Relaxed structures: Ge3Si2C3

In Ge3Si2C3, every Ge atom was replaced by Sn or Pb. Each began in the structure of Ge3Si2C3, and the atoms and the lattice relaxed within its symmetry.

Sn3Si2C3 (Fmm2), unstable to distortion according to a learned potential, relaxed in TM (VASP):
{"group": "Fmm2", "cell": {"a": 6.345, "b": 7.402, "c": 11.557}, "sites": [["C", "4a", 0, 0, 0.9376], ["C", "8b", 0.25, 0.25, 0.2712], ["Si", "8c", 0, 0.2131, 0.8569], ["Sn", "4a", 0, 0, 0.48], ["Sn", "8d", 0.2162, 0, 0.1631]]}

Sn3Si2C3 (Fmm2), unstable to distortion according to a learned potential, relaxed in vdW-DF2 (SIESTA):
{"group": "Fmm2", "cell": {"a": 6.488, "b": 7.642, "c": 13.123}, "sites": [["C", "4a", 0, 0, 0.9179], ["C", "8b", 0.25, 0.25, 0.2772], ["Si", "8c", 0, 0.215, 0.8541], ["Sn", "4a", 0, 0, 0.4804], ["Sn", "8d", 0.2237, 0, 0.1695]]}

Pb3Si2C3 (Fmm2), unstable to distortion according to a learned potential, relaxed in r2SCAN (VASP):
{"group": "Fmm2", "cell": {"a": 6.236, "b": 7.589, "c": 13.326}, "sites": [["C", "4a", 0, 0, 0.927], ["C", "8b", 0.25, 0.25, 0.2836], ["Pb", "4a", 0, 0, 0.4635], ["Pb", "8d", 0.2377, 0, 0.1697], ["Si", "8c", 0, 0.197, 0.8513]]}

Pb3Si2C3 (Fmm2), unstable to distortion according to a learned potential, relaxed in TM (VASP):
{"group": "Fmm2", "cell": {"a": 6.203, "b": 7.547, "c": 13.123}, "sites": [["C", "4a", 0, 0, 0.9372], ["C", "8b", 0.25, 0.25, 0.2852], ["Pb", "4a", 0, 0, 0.4564], ["Pb", "8d", 0.2387, 0, 0.1668], ["Si", "8c", 0, 0.1877, 0.8512]]}

Sn3Si2C3 (Fmm2), held on the lattice of Ge3Si2C3, relaxed in r2SCAN (VASP):
{"group": "Fmm2", "cell": {"a": 6.695, "b": 6.782, "c": 9.426}, "sites": [["C", "4a", 0, 0, 0.9726], ["C", "8b", 0.25, 0.25, 0.2705], ["Si", "8c", 0, 0.2075, 0.8583], ["Sn", "4a", 0, 0, 0.4837], ["Sn", "8d", 0.2075, 0, 0.1431]]}

Sn3Si2C3 (Fmm2), held on the lattice of Ge3Si2C3, relaxed in PBEsol (Quantum ESPRESSO):
{"group": "Fmm2", "cell": {"a": 6.69, "b": 6.774, "c": 9.39}, "sites": [["C", "4a", 0, 0, 0.9743], ["C", "8b", 0.25, 0.25, 0.2709], ["Si", "8c", 0, 0.2056, 0.8571], ["Sn", "4a", 0, 0, 0.4824], ["Sn", "8d", 0.208, 0, 0.1436]]}

Sn3Si2C3 (Fmm2), held on the lattice of Ge3Si2C3, relaxed in TM (VASP):
{"group": "Fmm2", "cell": {"a": 6.667, "b": 6.762, "c": 9.364}, "sites": [["C", "4a", 0, 0, 0.9735], ["C", "8b", 0.25, 0.25, 0.2719], ["Si", "8c", 0, 0.2048, 0.8563], ["Sn", "4a", 0, 0, 0.4814], ["Sn", "8d", 0.2074, 0, 0.1443]]}
